Relaxed structures: CdZnSn2As4

In CdZnSn2As4, one Zn atom in 5 was replaced by Al or In. All runs used one cell of 40 atoms, in which the atoms and the lattice relaxed.

CdZnSn2As4 (I-4), relaxed in BEEF-vdW (VASP):
{"group": "I-4", "cell": {"a": 6.122, "c": 12.175}, "sites": [["As", "8g", 0.238, 0.7408, 0.63], ["Cd", "2a", 0, 0, 0], ["Sn", "2b", 0, 0, 0.5], ["Sn", "2c", 0, 0.5, 0.25], ["Zn", "2d", 0, 0.5, 0.75]]}

CdZnSn2As4 (I-4), relaxed in r2SCAN+SOC (our DFT code):
{"group": "I-4", "cell": {"a": 5.992, "c": 11.931}, "sites": [["As", "8g", 0.2378, 0.7405, 0.6301], ["Cd", "2a", 0, 0, 0], ["Sn", "2b", 0, 0, 0.5], ["Sn", "2c", 0, 0.5, 0.25], ["Zn", "2d", 0, 0.5, 0.75]]}

CdZnSn2As4 (I-4), relaxed in LDA (CP2K):
{"group": "I-4", "cell": {"a": 5.909, "c": 11.787}, "sites": [["As", "8g", 0.2378, 0.7391, 0.6301], ["Cd", "2a", 0, 0, 0], ["Sn", "2b", 0, 0, 0.5], ["Sn", "2c", 0, 0.5, 0.25], ["Zn", "2d", 0, 0.5, 0.75]]}

Al substituting for Zn in CdZnSn2As4 (I-4), 1 in 5, relaxed in r2SCAN (our DFT code):
{"group": "I-4", "cell": {"a": 13.426, "c": 11.987}, "sites": [["Al", "2a", 0, 0, 0], ["As", "8g", 0.0441, 0.6532, 0.6211], ["As", "8g", 0.047, 0.1437, 0.8797], ["As", "8g", 0.0525, 0.1572, 0.3812], ["As", "8g", 0.0568, 0.6462, 0.1192], ["As", "8g", 0.2417, 0.2527, 0.6208], ["Cd", "2d", 0, 0.5, 0.75], ["Cd", "8g", 0.0982, 0.7984, 0.2498], ["Sn", "2b", 0, 0, 0.5], ["Sn", "2c", 0, 0.5, 0.25], ["Sn", "8g", 0.1013, 0.3009, 0.0023], ["Sn", "8g", 0.1023, 0.8008, 0.749], ["Zn", "8g", 0.0988, 0.3005, 0.5009]]}

Al substituting for Zn in CdZnSn2As4 (I-4), 1 in 5, relaxed in PBEsol (our DFT code):
{"group": "I-4", "cell": {"a": 13.363, "c": 11.945}, "sites": [["Al", "2a", 0, 0, 0], ["As", "8g", 0.0431, 0.6524, 0.6211], ["As", "8g", 0.0479, 0.1436, 0.8791], ["As", "8g", 0.0519, 0.1582, 0.3811], ["As", "8g", 0.0579, 0.6468, 0.1192], ["As", "8g", 0.2406, 0.2519, 0.6209], ["Cd", "2d", 0, 0.5, 0.75], ["Cd", "8g", 0.0981, 0.7984, 0.2497], ["Sn", "2b", 0, 0, 0.5], ["Sn", "2c", 0, 0.5, 0.25], ["Sn", "8g", 0.1014, 0.301, 0.0025], ["Sn", "8g", 0.1024, 0.8006, 0.749], ["Zn", "8g", 0.0988, 0.3004, 0.5009]]}

Al substituting for Zn in CdZnSn2As4 (I-4), 1 in 5, relaxed in BEEF-vdW (VASP):
{"group": "I-4", "cell": {"a": 13.693, "c": 12.219}, "sites": [["Al", "2a", 0, 0, 0], ["As", "8g", 0.0448, 0.6531, 0.6215], ["As", "8g", 0.047, 0.1428, 0.8801], ["As", "8g", 0.0524, 0.157, 0.3809], ["As", "8g", 0.0565, 0.6462, 0.1192], ["As", "8g", 0.2415, 0.2527, 0.6209], ["Cd", "2d", 0, 0.5, 0.75], ["Cd", "8g", 0.0982, 0.7983, 0.2496], ["Sn", "2b", 0, 0, 0.5], ["Sn", "2c", 0, 0.5, 0.25], ["Sn", "8g", 0.1015, 0.3003, 0.0024], ["Sn", "8g", 0.1022, 0.8011, 0.7495], ["Zn", "8g", 0.0981, 0.3005, 0.5008]]}

Al substituting for Zn in CdZnSn2As4 (I-4), 1 in 5, relaxed in HSE06 (VASP):
{"group": "I-4", "cell": {"a": 13.429, "c": 11.983}, "sites": [["Al", "2a", 0, 0, 0], ["As", "8g", 0.0455, 0.6533, 0.6216], ["As", "8g", 0.0466, 0.1442, 0.88], ["As", "8g", 0.0525, 0.1561, 0.3808], ["As", "8g", 0.0555, 0.6461, 0.1196], ["As", "8g", 0.2428, 0.2528, 0.6213], ["Cd", "2d", 0, 0.5, 0.75], ["Cd", "8g", 0.0983, 0.7987, 0.2495], ["Sn", "2b", 0, 0, 0.5], ["Sn", "2c", 0, 0.5, 0.25], ["Sn", "8g", 0.1014, 0.3006, 0.0023], ["Sn", "8g", 0.1022, 0.8011, 0.7491], ["Zn", "8g", 0.0987, 0.3006, 0.501]]}

Al substituting for Zn in CdZnSn2As4 (I-4), 1 in 5, relaxed in LDA (CP2K):
{"group": "I-4", "cell": {"a": 13.243, "c": 11.819}, "sites": [["Al", "2a", 0, 0, 0], ["As", "8g", 0.0435, 0.6528, 0.6211], ["As", "8g", 0.0475, 0.1442, 0.879], ["As", "8g", 0.0523, 0.1576, 0.3811], ["As", "8g", 0.0573, 0.6464, 0.1193], ["As", "8g", 0.2413, 0.2523, 0.6208], ["Cd", "2d", 0, 0.5, 0.75], ["Cd", "8g", 0.0982, 0.7985, 0.2498], ["Sn", "2b", 0, 0, 0.5], ["Sn", "2c", 0, 0.5, 0.25], ["Sn", "8g", 0.1013, 0.3012, 0.0025], ["Sn", "8g", 0.1025, 0.8006, 0.7489], ["Zn", "8g", 0.0989, 0.3004, 0.5009]]}

In substituting for Zn in CdZnSn2As4 (I-4), 1 in 5, relaxed in r2SCAN (our DFT code):
{"group": "I-4", "cell": {"a": 13.487, "c": 12.014}, "sites": [["As", "8g", 0.0423, 0.6526, 0.6197], ["As", "8g", 0.0504, 0.1522, 0.8718], ["As", "8g", 0.0534, 0.1565, 0.3811], ["As", "8g", 0.0576, 0.6461, 0.12], ["As", "8g", 0.2438, 0.2532, 0.619], ["Cd", "2d", 0, 0.5, 0.75], ["Cd", "8g", 0.0985, 0.7958, 0.2535], ["In", "2a", 0, 0, 0], ["Sn", "2b", 0, 0, 0.5], ["Sn", "2c", 0, 0.5, 0.25], ["Sn", "8g", 0.0999, 0.3034, 0.002], ["Sn", "8g", 0.1028, 0.7986, 0.7471], ["Zn", "8g", 0.1001, 0.2995, 0.5003]]}

In substituting for Zn in CdZnSn2As4 (I-4), 1 in 5, relaxed in PBEsol (our DFT code):
{"group": "I-4", "cell": {"a": 13.419, "c": 11.969}, "sites": [["As", "8g", 0.0412, 0.6519, 0.6198], ["As", "8g", 0.0514, 0.1517, 0.8713], ["As", "8g", 0.0527, 0.1576, 0.3811], ["As", "8g", 0.0587, 0.6466, 0.12], ["As", "8g", 0.2428, 0.2525, 0.619], ["Cd", "2d", 0, 0.5, 0.75], ["Cd", "8g", 0.0984, 0.7957, 0.2535], ["In", "2a", 0, 0, 0], ["Sn", "2b", 0, 0, 0.5], ["Sn", "2c", 0, 0.5, 0.25], ["Sn", "8g", 0.0999, 0.3035, 0.0021], ["Sn", "8g", 0.1029, 0.7985, 0.7471], ["Zn", "8g", 0.1, 0.2995, 0.5004]]}

In substituting for Zn in CdZnSn2As4 (I-4), 1 in 5, relaxed in BEEF-vdW (VASP):
{"group": "I-4", "cell": {"a": 13.764, "c": 12.249}, "sites": [["As", "8g", 0.0427, 0.6525, 0.6199], ["As", "8g", 0.0506, 0.1521, 0.8717], ["As", "8g", 0.0535, 0.1562, 0.3809], ["As", "8g", 0.0573, 0.646, 0.12], ["As", "8g", 0.2438, 0.2531, 0.6191], ["Cd", "2d", 0, 0.5, 0.75], ["Cd", "8g", 0.0982, 0.7956, 0.2535], ["In", "2a", 0, 0, 0], ["Sn", "2b", 0, 0, 0.5], ["Sn", "2c", 0, 0.5, 0.25], ["Sn", "8g", 0.1, 0.3031, 0.0019], ["Sn", "8g", 0.1028, 0.7985, 0.7474], ["Zn", "8g", 0.0998, 0.2994, 0.5002]]}

In substituting for Zn in CdZnSn2As4 (I-4), 1 in 5, relaxed in r2SCAN+SOC (our DFT code):
{"group": "I-4", "cell": {"a": 13.485, "c": 12.009}, "sites": [["As", "8g", 0.0423, 0.6526, 0.6197], ["As", "8g", 0.0505, 0.1522, 0.8718], ["As", "8g", 0.0534, 0.1565, 0.3811], ["As", "8g", 0.0575, 0.6461, 0.12], ["As", "8g", 0.2438, 0.2532, 0.619], ["Cd", "2d", 0, 0.5, 0.75], ["Cd", "8g", 0.0985, 0.7959, 0.2535], ["In", "2a", 0, 0, 0], ["Sn", "2b", 0, 0, 0.5], ["Sn", "2c", 0, 0.5, 0.25], ["Sn", "8g", 0.0999, 0.3034, 0.0021], ["Sn", "8g", 0.1028, 0.7986, 0.7471], ["Zn", "8g", 0.1001, 0.2995, 0.5003]]}

In substituting for Zn in CdZnSn2As4 (I-4), 1 in 5, relaxed in HSE06 (VASP):
{"group": "I-4", "cell": {"a": 13.472, "c": 12.004}, "sites": [["As", "8g", 0.0439, 0.6527, 0.6202], ["As", "8g", 0.0499, 0.1526, 0.8725], ["As", "8g", 0.0533, 0.1552, 0.3807], ["As", "8g", 0.0562, 0.646, 0.1203], ["As", "8g", 0.245, 0.2532, 0.6196], ["Cd", "2d", 0, 0.5, 0.75], ["Cd", "8g", 0.0985, 0.7963, 0.253], ["In", "2a", 0, 0, 0], ["Sn", "2b", 0, 0, 0.5], ["Sn", "2c", 0, 0.5, 0.25], ["Sn", "8g", 0.1, 0.3032, 0.0021], ["Sn", "8g", 0.1028, 0.7989, 0.7474], ["Zn", "8g", 0.1, 0.2996, 0.5004]]}

In substituting for Zn in CdZnSn2As4 (I-4), 1 in 5, relaxed in LDA (CP2K):
{"group": "I-4", "cell": {"a": 13.299, "c": 11.845}, "sites": [["As", "8g", 0.0418, 0.6522, 0.6198], ["As", "8g", 0.0511, 0.1524, 0.8711], ["As", "8g", 0.0531, 0.157, 0.3811], ["As", "8g", 0.0581, 0.6462, 0.12], ["As", "8g", 0.2434, 0.2528, 0.619], ["Cd", "2d", 0, 0.5, 0.75], ["Cd", "8g", 0.0984, 0.7957, 0.2534], ["In", "2a", 0, 0, 0], ["Sn", "2b", 0, 0, 0.5], ["Sn", "2c", 0, 0.5, 0.25], ["Sn", "8g", 0.0998, 0.3035, 0.0021], ["Sn", "8g", 0.1029, 0.7986, 0.7471], ["Zn", "8g", 0.1001, 0.2994, 0.5004]]}
